Computed properties of Fe3Rh (Pm-3m)

Fe3Rh was modelled from Mn3Rh (Pm-3m) by replacing Mn by Fe.

We optimised the atoms and lattice with plane-wave r2SCAN in our DFT code, keeping the symmetry. We then ran LDA+SOC (VASP) on the result. For comparison we relaxed it with the hybrid HSE06 (our DFT code) and PBEsol (our DFT code).

Computing times, on virtual CPUs of a shared AMD EPYC server
Method | k-points | One run
r2SCAN (our DFT code) | 10×10×10 | 51 s on 1 CPU
r2SCAN (VASP) | 10×10×10 | not given
PBEsol (our DFT code) | 10×10×10 | 30 s on 1 CPU
LDA+SOC (VASP) | 10×10×10 | not given
rSCAN (VASP) | 10×10×10 | not given
TASK (VASP) | 10×10×10 | not given
HSE12 (our DFT code) | 8×8×8 | 49 s on 6 CPUs
HSE06 (our DFT code) | 8×8×8 | 41 s on 6 CPUs
One run is the wall time to compute the 4-atom cell from scratch, at fixed geometry with those k-points, plus any analysis of its bands, orbitals and charges, which differs between methods.

r2SCAN tends to overstate a metal's moments. The Fermi velocity is from interpolated bands, which at times puts it 10 to 20% too low. HSE06 tends to make a metal's bands too wide and its moments too large, so a GGA is often nearer to measurement. The density of states is a broadened average over interpolated bands, and can be 20% or more from the value at the Fermi level itself. Bulk Fe3Rh was computed with parallel spins. At its relaxed geometry under PBEsol, the lower of two antiparallel starts ends about 50 meV per magnetic atom lower, so the moment, gap and stability given are not the ground state's. That test may not hold for r2SCAN, which finds much larger moments.

The crystal is cubic, Pm-3m (No. 221), with a = 3.726 Å. Its sites are Fe 3c (0, 1/2, 1/2); Rh 1a (0, 0, 0).

Property | Method and value
Formation energy (eV/atom) | r2SCAN gives −0.012, PBEsol gives 0.085
Spin moment per atom (μB) | r2SCAN gives 2.49, HSE06 gives 2.64, PBEsol gives 0.79, LDA+SOC gives 1.87
Volume per atom (Å³) | r2SCAN gives 12.93, HSE06 gives 13.32, PBEsol gives 11.06
Density of states at E_F (states/eV per atom) | r2SCAN gives 0.96, HSE06 gives 0.52, PBEsol gives 1.59, LDA+SOC gives 1.76
Highest phonon at Γ (cm⁻¹) | r2SCAN gives 290, HSE06 gives 285
Mean Fermi velocity (10⁵ m/s) | r2SCAN gives 3.0, PBEsol gives 3.2

It has no band gap in r2SCAN, and the states at the Fermi level are mainly Fe d. It has none in HSE12 or HSE06 either. LDA in the program VASP disagrees on the spin moment per atom, giving 0.00 μB.

At 0 K, r2SCAN finds no imaginary vibration at the zone centre, though the hybrid HSE12 in our DFT code finds it unstable against strain.